Computed properties of HfIrAu (Cmcm)

HfIrAu was derived from HfIrCu (Cmcm) by replacing Cu by Au.

Method
Structure relaxed by r2SCAN in our DFT code. Relaxed separately: the hybrid HSE06 (our DFT code), PBEsol (our DFT code) and the machine-learned potential SevenNet-0.

Computing times, on virtual CPUs of a shared AMD EPYC server
Method | k-points | One run
r2SCAN (our DFT code) | 9×9×7 | 65 s on 1 CPU
r2SCAN (GPAW) | 9×9×7 | not given
PBEsol (our DFT code) | 9×9×7 | 44 s on 1 CPU
OFR2 (VASP) | 9×9×7 | not given
r2SCAN+rVV10 (our DFT code) | 9×9×7 | 40 s on 1 CPU
HISS (our DFT code) | 7×7×6 | 82 s on 6 CPUs
HSE06 (our DFT code) | 7×7×6 | 1.7 min on 6 CPUs
SevenNet-0 | n/a | under 1 s on 1 CPU
One run is the wall time to compute the 6-atom cell from scratch, at fixed geometry with those k-points, plus any analysis of its bands, orbitals and charges, which differs between methods.

HSE06 tends to make a metal's bands too wide and its moments too large, so a GGA is often nearer to measurement. The density of states is a broadened average over interpolated bands, and can be 20% or more from the value at the Fermi level itself.

Properties
Property | r2SCAN | HSE06 | PBEsol | SevenNet-0
Formation energy (eV/atom) | −0.659 | −0.669 | −0.604 | −0.687
Volume per atom (Å³) | 17.67 | 17.67 | 17.34 | 17.97
Bulk modulus (GPa) | 197 | n/a | 204 | 179
Density of states at E_F (states/eV per atom) | 0.46 | 0.41 | 0.48 | n/a
Shear modulus (GPa) | 62 | n/a | 66 | 30
Debye temperature from elasticity (K) | 240 | n/a | 246 | 170
Highest phonon at Γ (cm⁻¹) | n/a | 203 | 202 | 147

It has no band gap in r2SCAN. It has none in HISS or HSE06 either.

Stability
At 0 K, PBEsol finds no imaginary vibration at the zone centre, though SevenNet-0 finds it unstable, with imaginary vibration at the zone centre (down to 26i cm⁻¹).

Structure
The crystal is orthorhombic (Cmcm). Its primitive cell in extended XYZ format, in Å:
6
Lattice="2.2186 -4.4479 0 2.2186 4.4479 0 0 0 5.3709" pbc="T T T"
Au 0 0 0
Au 0 0 2.685
Hf 2.219 -1.774 1.343
Hf 2.219 1.774 4.028
Ir 2.219 1.063 1.343
Ir 2.219 -1.063 4.028